Relaxed structures: CuInO2

In CuInO2, one In atom in 7 was replaced by Co, Zn or Sn. All runs used one cell of 28 atoms, in which the atoms and the lattice relaxed.

Co substituting for In in CuInO2 (R-3m), 1 in 7, spin-polarized, relaxed in PBE:
{"group": "R-3", "cell": {"a": 8.774, "c": 17.423}, "sites": [["Co", "3a", 0, 0, 0], ["Cu", "3b", 0, 0, 0.5], ["Cu", "18f", 0.0454, 0.2289, 0.1654], ["In", "18f", 0.0515, 0.2427, 0.6663], ["O", "6c", 0, 0, 0.3947], ["O", "18f", 0.0443, 0.225, 0.0602], ["O", "18f", 0.0498, 0.2383, 0.2714]]}
